Magnetic moments of Cs3Co2F9 (P63/mmc)

The starting structure is that of Cs3Al2F9 (P63/mmc), with Al replaced by Co.

Method
VASP relaxed the atoms and the lattice in PBE+U, with PBE PAW potentials (F, Co, Cs_sv), a 520 eV cutoff, Gaussian smearing of 0.05 eV, U = 3.32 eV on Co d and 4×4×2 k-points along the computed cell's own vectors. r2SCAN was run once at that geometry, with no U, from the same starting spins. The spins are collinear and spin–orbit coupling is left out, so no moment has an orbital part. An atom's moment is the part within a sphere round it, so the atoms' moments needn't add up to the cell's. In a test, such moments on V to Ni lay typically 0.2 to 0.4 μB from measured ordered moments. In a test, a search of spin orders like the one below ended with antiparallel spins for three in four known antiferromagnets, and with parallel ones for seven in eight ferromagnets.

Computing times, on virtual CPUs of a shared Intel Xeon server
Method | k-points | Work | Runs | Total CPU time
PBE+U (VASP) | 4×4×2 | 1 cell of 28 atoms, relaxed | 13 | 9.7 h
r2SCAN (VASP) | 4×4×2 | 1 cell of 28 atoms, fixed geometry | 1 | 2.1 h
A total includes any relaxation, mostly from another method's geometry, and further runs for band edges, spin states, other properties or references, whose cells and meshes can differ.

The PBE+U formation energy is against the pure elements, each relaxed by the same method but with no U on Co. It includes the fitted corrections of Wang et al. (2021) that the Materials Project uses: −0.462 eV for each F and −1.638 eV for each Co. In a test on known compounds, such values lay typically 0.05 eV per atom from measured enthalpies, and over 0.18 in one case of ten. It doesn't show whether the crystal is stable against other compounds.

Results
Property | Method and value
Net spin moment of the 28-atom cell | PBE+U gives 16.00 μB, r2SCAN gives 16.01 μB
Formation energy | PBE+U gives −2.642 eV/atom
Volume | PBE+U gives 19.21 Å³ per atom

In PBE+U the state given has parallel spins, and a gap at the computed k-points. Its spins started with sizes of 4 μB on Co. The crystal was first relaxed from a start with parallel spins, and two other patterns of signs were then tried at that geometry. The first state is the one given. The nearest other had antiparallel spins that cancel, and lay within 1 meV per atom of Co of it, above or below. So small a difference leaves the true order open. The same was done from low starting moments on Co, which ended 68 meV per atom higher, with no moment on Co. The relaxation kept the symmetry of the atoms and their starting spins. Any distortions of under 0.02 Å were then averaged out.

Structure
The crystal is hexagonal, P63/mmc (No. 194), with a = 6.420 Å, c = 15.068 Å. These and the sites are of the conventional cell, and the computed one has 28 atoms.

Element | Site | Position | Spin moment in PBE+U (μB) | Spin moment in r2SCAN (μB)
F | 6h | 0.1348, 0.2696, 1/4 | 0.13 | 0.14
F | 12k | 0.2951, 0.1475, 0.0981 | 0.16 | 0.18
Co | 4e | 0, 0, 0.1562 | 3.23 | 3.19
Cs | 2d | 2/3, 1/3, 1/4 | 0.00 | 0.00
Cs | 4f | 1/3, 2/3, 0.0698 | 0.00 | 0.00